Computed properties of MnPd3PtNi3 (P-4m2)

MnPd3PtNi3 was modelled from MnFe3PtNi3 (P-4m2; itself made from PtNi3 by substitution) by replacing Fe by Pd. Under PBEsol, the cell relaxed in another spin state than its last run found. The relaxed state has a net moment of 2.2 μB per cell, against 6.1, and lies 0.167 eV per cell higher. The last PBEsol run on this cell left a stress of 0.9 GPa, so it isn't at rest in the electronic state that this run found.

Quantum ESPRESSO relaxed the cell in PBEsol, with GBRV 1.5 ultrasoft PBEsol pseudopotentials, cutoffs of 45 Ry for the orbitals and 360 Ry for the density, and Gaussian smearing of 0.1 eV. A copy was also relaxed with the machine-learned potential PET-OMat-S.

Computing times, on virtual CPUs of a shared AMD EPYC server
Method | k-points | One run
PBEsol (Quantum ESPRESSO) | 11×11×6 | 4.6 min on 16 CPUs
TASK (VASP) | 11×11×6 | not given
r2SCAN (VASP) | 11×11×6 | not given
PET-OMat-S | n/a | under 1 s on 1 CPU
PBEsol+DMFT (w2dynamics) | 12×12×6 | not given
One run is the wall time to compute the 8-atom cell from scratch, at fixed geometry with those k-points, plus any analysis of its bands, orbitals and charges, which differs between methods. DMFT's k-points and times are for primitive cells, which can have fewer atoms, and one run covers its bands and all the iterations of its loop.

The formation energy's elemental references include antiferromagnetic fcc Mn. Bulk MnPd3PtNi3 was computed with one antiparallel order, which can lower its symmetry. At its relaxed geometry under PBEsol, the parallel order ends within 15 meV per magnetic atom, so the true order is left open.

The crystal is tetragonal (P-4m2). Its primitive cell in extended XYZ format, in Å:
8
Lattice="3.7375 0 0 0 3.7375 0 0 0 7.3883" pbc="T T T"
Mn 0 0 0
Pd 1.869 0 1.725
Pd 1.869 1.869 3.694
Pd 0 1.869 5.663
Ni 1.869 1.869 0
Ni 0 1.869 1.749
Ni 1.869 0 5.64
Pt 0 0 3.694

Property | Method and value
Formation energy (eV/atom) | PET-OMat-S gives −0.074
Volume per atom (Å³) | PET-OMat-S gives 13.52
Bulk modulus (GPa) | PET-OMat-S gives 168

Dynamical mean-field theory (PBEsol+DMFT in w2dynamics; U = 6 eV and J = 0.76 eV on Mn d; U = 8.5 eV and J = 0.93 eV on Ni d; U = 5.1 eV and J = 0.7 eV on Pd d) describes the paramagnet at 600 K. Such results depend on U and J. The paramagnet is a metal whose carriers scatter off the localised d electrons of Mn, so no mass enhancement is given. It has unscreened d moments of up to 3.8 μB.

At 0 K, PET-OMat-S finds no imaginary vibration in a supercell of 32 atoms.